Relaxed structures: Ce2ZrS6

One point defect at a time was put into Ce2ZrS6: Zr vacancy; Ce-on-Zr antisite; Ce vacancy. The perfect cell has 36 atoms. Its lattice was held, and the atoms relaxed.

A neutral Zr vacancy in Ce2ZrS6 (P-3m1), 36-atom cell, spin-polarized, relaxed in PBEsol:
{"group": "P3m1", "cell": {"a": 9.183, "c": 10.589}, "sites": [["Ce", "1a", 0, 0, 0.3537], ["Ce", "1b", "1/3", "2/3", 0.6444], ["Ce", "3d", 0.3439, 0.1719, 0.6787], ["Ce", "3d", 0.5047, 0.0094, 0.3205], ["S", "1a", 0, 0, 0.0967], ["S", "1a", 0, 0, 0.6122], ["S", "1b", "1/3", "2/3", 0.3919], ["S", "1b", "1/3", "2/3", 0.9797], ["S", "1c", "2/3", "1/3", 0.2154], ["S", "1c", "2/3", "1/3", 0.7605], ["S", "3d", 0.0825, 0.5412, 0.0391], ["S", "3d", 0.1637, 0.3273, 0.2351], ["S", "3d", 0.1783, 0.3566, 0.7663], ["S", "3d", 0.3321, 0.166, 0.9447], ["S", "3d", 0.335, 0.1675, 0.4148], ["S", "3d", 0.5005, 0.001, 0.5808], ["Zr", "3d", 0.1385, 0.2769, 0.995]]}

A neutral Ce-on-Zr antisite in Ce2ZrS6 (P-3m1), 36-atom cell, relaxed in PBEsol:
{"group": "P-3m1", "cell": {"a": 9.183, "c": 10.589}, "sites": [["Ce", "1a", 0, 0, 0], ["Ce", "2d", "1/3", "2/3", 0.327], ["Ce", "6i", 0.1674, 0.3347, 0.6728], ["S", "2c", 0, 0, 0.2529], ["S", "2d", "1/3", "2/3", 0.064], ["S", "2d", "1/3", "2/3", 0.5896], ["S", "6i", 0.002, 0.501, 0.242], ["S", "6i", 0.1674, 0.3348, 0.4118], ["S", "6i", 0.1714, 0.3429, 0.9364], ["Zr", "3e", 0, 0.5, 0]]}

A neutral Ce vacancy in Ce2ZrS6 (P-3m1), 36-atom cell, relaxed in PBEsol:
{"group": "P3m1", "cell": {"a": 9.183, "c": 10.589}, "sites": [["Ce", "1c", "2/3", "1/3", 0.3241], ["Ce", "3d", 0.1637, 0.3275, 0.3312], ["Ce", "3d", 0.5001, 0.0002, 0.6728], ["S", "1a", 0, 0, 0.4091], ["S", "1a", 0, 0, 0.9838], ["S", "1b", "1/3", "2/3", 0.2418], ["S", "1b", "1/3", "2/3", 0.7675], ["S", "1c", "2/3", "1/3", 0.0437], ["S", "1c", "2/3", "1/3", 0.5856], ["S", "3d", 0.0012, 0.5006, 0.9587], ["S", "3d", 0.166, 0.332, 0.044], ["S", "3d", 0.1742, 0.3483, 0.5858], ["S", "3d", 0.334, 0.167, 0.76], ["S", "3d", 0.3353, 0.1677, 0.2356], ["S", "3d", 0.5018, 0.0035, 0.4091], ["Zr", "1b", "1/3", "2/3", 0.0041], ["Zr", "3d", 0.3329, 0.1664, 0.9911]]}
